Relaxed structures: TiCo

In TiCo, every Ti atom was replaced by Al, Mn, Fe or Mo. Each began in the structure of TiCo, and the atoms and the lattice relaxed within its symmetry.

TiCo (Pnma), relaxed in PBEsol:
{"group": "Pnma", "cell": {"a": 5.205, "b": 4.059, "c": 4.84}, "sites": [["Co", "4c", 0.0588, 0.25, 0.6569], ["Ti", "4c", 0.164, 0.25, 0.132]]}

AlCo (Pnma), unstable to distortion according to a learned potential, relaxed in PBEsol:
{"group": "Pnma", "cell": {"a": 4.71, "b": 4.038, "c": 4.914}, "sites": [["Al", "4c", 0.1209, 0.25, 0.1262], ["Co", "4c", 0.0884, 0.25, 0.6328]]}

MnCo (Pnma), relaxed in PBEsol:
{"group": "Pnma", "cell": {"a": 4.203, "b": 3.872, "c": 4.92}, "sites": [["Co", "4c", 0.0797, 0.25, 0.6251], ["Mn", "4c", 0.078, 0.25, 0.1249]]}

FeCo (Pnma), spin-polarized, unstable to distortion according to a learned potential, relaxed in PBEsol:
{"group": "Pnma", "cell": {"a": 4.482, "b": 4.067, "c": 4.793}, "sites": [["Co", "4c", 0.0951, 0.25, 0.6321], ["Fe", "4c", 0.1185, 0.25, 0.1224]]}

FeCo (Pnma), spin-polarized, unstable to distortion according to a learned potential, relaxed in HISS:
{"group": "Pnma", "cell": {"a": 4.831, "b": 4.204, "c": 4.867}, "sites": [["Co", "4c", 0.1015, 0.25, 0.6469], ["Fe", "4c", 0.1353, 0.25, 0.1411]]}

MoCo (Pnma), relaxed in PBEsol:
{"group": "Pnma", "cell": {"a": 4.63, "b": 4.18, "c": 5.193}, "sites": [["Co", "4c", 0.0763, 0.25, 0.6205], ["Mo", "4c", 0.1137, 0.25, 0.1199]]}

MoCo (Pnma), relaxed in r2SCAN:
{"group": "Pnma", "cell": {"a": 4.658, "b": 4.203, "c": 5.204}, "sites": [["Co", "4c", 0.076, 0.25, 0.62], ["Mo", "4c", 0.1168, 0.25, 0.1181]]}

MoCo (Pnma), relaxed in HSE06:
{"group": "Pnma", "cell": {"a": 4.635, "b": 4.149, "c": 5.204}, "sites": [["Co", "4c", 0.0717, 0.25, 0.6196], ["Mo", "4c", 0.1152, 0.25, 0.1188]]}

MoCo (Pnma), relaxed in HISS:
{"group": "Pnma", "cell": {"a": 4.67, "b": 4.1, "c": 5.185}, "sites": [["Co", "4c", 0.0696, 0.25, 0.6197], ["Mo", "4c", 0.1195, 0.25, 0.1167]]}

FeCo (Pnma), held on the lattice of TiCo, spin-polarized, relaxed in PBEsol:
{"group": "Pnma", "cell": {"a": 5.205, "b": 4.059, "c": 4.84}, "sites": [["Co", "4c", 0.0826, 0.25, 0.6471], ["Fe", "4c", 0.1327, 0.25, 0.1333]]}

FeCo (Pnma), held on the lattice of TiCo, spin-polarized, relaxed in r2SCAN:
{"group": "Pnma", "cell": {"a": 5.223, "b": 4.089, "c": 4.864}, "sites": [["Co", "4c", 0.0965, 0.25, 0.6467], ["Fe", "4c", 0.1285, 0.25, 0.1393]]}

FeCo (Pnma), held on the lattice of TiCo, spin-polarized, relaxed in HSE06:
{"group": "Pnma", "cell": {"a": 5.394, "b": 4.099, "c": 4.669}, "sites": [["Co", "4c", 0.0863, 0.25, 0.6545], ["Fe", "4c", 0.1525, 0.25, 0.1536]]}
